Computed properties of AlP2N3 (C2/m)

AlP2N3 was built from AlB2N3 (C2/m; itself made from BN by substitution) by replacing B by P.

Method
We optimised the atoms and lattice with plane-wave rev-vdW-DF2 in VASP, keeping the symmetry.

Computing times, on virtual CPUs of a shared server
Method | k-points | One run
rev-vdW-DF2 (VASP) | 12×12×12 | 3.7 min on 12 CPUs
r2SCAN (VASP) | 12×12×12 | 7.5 min on 16 CPUs
One run is the wall time to compute the 12-atom cell from scratch, at fixed geometry with those k-points, plus any analysis of its bands, orbitals and charges, which differs between methods.

The cell's proportions changed by 24% as it relaxed. A machine-learned potential finds that this structure, once disturbed, distorts and gains at least 18 meV per atom. The density of states is a broadened average over interpolated bands, and can be 20% or more from the value at the Fermi level itself. The formation energy's elemental references include orthorhombic P.

Properties
Property | rev-vdW-DF2
Formation energy (eV/atom) | −0.257
Volume per atom (Å³) | 12.24
Density of states within 0.4 eV of E_F (states/eV per atom) | 0.15

It has no band gap in rev-vdW-DF2. Local-orbital LDA in the program CP2K disagrees on the formation energy, giving −0.476 eV/atom.

Structure
data_AlP2N3
_symmetry_space_group_name_H-M 'C2/m'
_symmetry_Int_Tables_number 12
_cell_length_a 13.679
_cell_length_b 3.171
_cell_length_c 8.012
_cell_angle_alpha 90
_cell_angle_beta 122.25
_cell_angle_gamma 90
loop_
_atom_site_label
_atom_site_fract_x
_atom_site_fract_y
_atom_site_fract_z
P1 0.7746 0 0.2157
P2 0.4357 0 0.5508
N1 0.3012 0 0.3465
N2 0.0451 0 0.3423
N3 0.6335 0 0.0496
Al1 0.9048 0 0.0945